TiCu3Ag5 (Imm2)

This crystal was derived from TiCu8 (I4/mmm) by replacing 62.5% of the Cu by Ag in an ordered pattern.

How was it computed?
Structure relaxed by r2SCAN in our DFT code. Also run on that structure: the hybrid HSE06 (our DFT code). Relaxed separately: PBEsol (our DFT code).

Computing times, on virtual CPUs of a shared AMD EPYC server
Method | k-points | One run
r2SCAN (our DFT code) | 9×9×9 | 2.5 min on 4 CPUs
r2SCAN (VASP) | 9×9×9 | not given
PBEsol (our DFT code) | 9×9×9 | 3.5 min on 2 CPUs
r2SCAN-L (VASP) | 9×9×9 | not given
r2SCAN (our DFT code, second run) | 9×9×9 | 5.5 min on 2 CPUs
HSE06 (our DFT code) | 9×9×9 | 5.9 min on 16 CPUs
HSEsol (our DFT code) | 9×9×9 | 6.2 min on 16 CPUs
PBEsol+DMFT (w2dynamics) | 10×10×10 | not given
One run is the wall time to compute the 9-atom cell from scratch, at fixed geometry with those k-points, plus any analysis of its bands, orbitals and charges, which differs between methods. DMFT's k-points and times are for primitive cells, which can have fewer atoms, and one run covers its bands and all the iterations of its loop.

r2SCAN tends to overstate a metal's moments. HSE06 tends to make a metal's bands too wide and its moments too large, so a GGA is often nearer to measurement. The density of states is a broadened average over interpolated bands, and can be 20% or more from the value at the Fermi level itself. Bulk TiCu3Ag5 was computed with parallel spins. At its relaxed geometry under PBEsol, one antiparallel start ends within 15 meV per magnetic atom, so the true order is left open. That test may not hold for r2SCAN, which finds much larger moments.

Where are the atoms?
data_TiCu3Ag5
_symmetry_space_group_name_H-M 'Imm2'
_symmetry_Int_Tables_number 44
_cell_length_a 4.017
_cell_length_b 8.301
_cell_length_c 8.325
_cell_angle_alpha 90
_cell_angle_beta 90
_cell_angle_gamma 90
loop_
_atom_site_label
_atom_site_fract_x
_atom_site_fract_y
_atom_site_fract_z
Ti1 0 0 0.9953
Ag1 0 0.3265 0.6638
Ag2 0 0.3343 0.328
Cu1 0 0 0.6638
Ag3 0 0 0.3479
Cu2 0 0.3412 0.0047

What is known of its stability?
At 0 K, the machine-learned potential PET-OMat-S finds no imaginary vibration in a supercell of 72 atoms. In r2SCAN it is unstable against its elements.

What does the calculation predict?
Property | Method and value
Formation energy (eV/atom) | r2SCAN gives 0.157, PBEsol gives 0.127
Spin moment per atom (μB) | r2SCAN gives 0.19, HSE06 gives 0.20, PBEsol gives 0.08
Volume per atom (Å³) | r2SCAN gives 15.42, PBEsol gives 14.92
Density of states within 0.4 eV of E_F (states/eV per atom) | r2SCAN gives 0.55, HSE06 gives 0.37, PBEsol gives 0.70

It has no band gap in r2SCAN. It has none in HSE06 or HSEsol either. Dynamical mean-field theory (PBEsol+DMFT in w2dynamics; U = 3.7 eV and J = 0.57 eV on Ti d) describes the paramagnet at 600 K. Such results depend on U and J. The paramagnet is a metal whose quasiparticles are damped, so its mass enhancement is rough. It has a mass enhancement of 1.5 and unscreened d moments of up to 1.0 μB.